Relaxed structures: HgGe2SnS4

In HgGe2SnS4, every S atom was replaced by Se or Te. Each began in the structure of HgGe2SnS4, and the atoms and the lattice relaxed within its symmetry.

HgGe2SnSe4 (Cmmm), unstable to distortion according to a learned potential, relaxed in PBEsol (GPAW):
{"group": "Cmmm", "cell": {"a": 7.999, "b": 11.422, "c": 4.042}, "sites": [["Ge", "4e", 0.25, 0.25, 0], ["Hg", "2d", 0, 0, 0.5], ["Se", "4g", 0.2469, 0, 0], ["Se", "4j", 0, 0.2494, 0.5], ["Sn", "2c", 0, 0.5, 0.5]]}

HgGe2SnTe4 (Cmmm), unstable to distortion according to a learned potential, relaxed in PBEsol (GPAW):
{"group": "Cmmm", "cell": {"a": 8.491, "b": 12.043, "c": 4.267}, "sites": [["Ge", "4e", 0.25, 0.25, 0], ["Hg", "2d", 0, 0, 0.5], ["Sn", "2c", 0, 0.5, 0.5], ["Te", "4g", 0.2468, 0, 0], ["Te", "4j", 0, 0.2486, 0.5]]}

HgGe2SnSe4 (Cmmm), held on the lattice of HgGe2SnS4, relaxed in r2SCAN (VASP):
{"group": "Cmmm", "cell": {"a": 7.778, "b": 11.134, "c": 3.931}, "sites": [["Ge", "4e", 0.25, 0.25, 0], ["Hg", "2d", 0, 0, 0.5], ["Se", "4g", 0.2491, 0, 0], ["Se", "4j", 0, 0.2507, 0.5], ["Sn", "2c", 0, 0.5, 0.5]]}

HgGe2SnSe4 (Cmmm), held on the lattice of HgGe2SnS4, relaxed in PBEsol (GPAW):
{"group": "Cmmm", "cell": {"a": 7.682, "b": 11.003, "c": 3.894}, "sites": [["Ge", "4e", 0.25, 0.25, 0], ["Hg", "2d", 0, 0, 0.5], ["Se", "4g", 0.2477, 0, 0], ["Se", "4j", 0, 0.25, 0.5], ["Sn", "2c", 0, 0.5, 0.5]]}
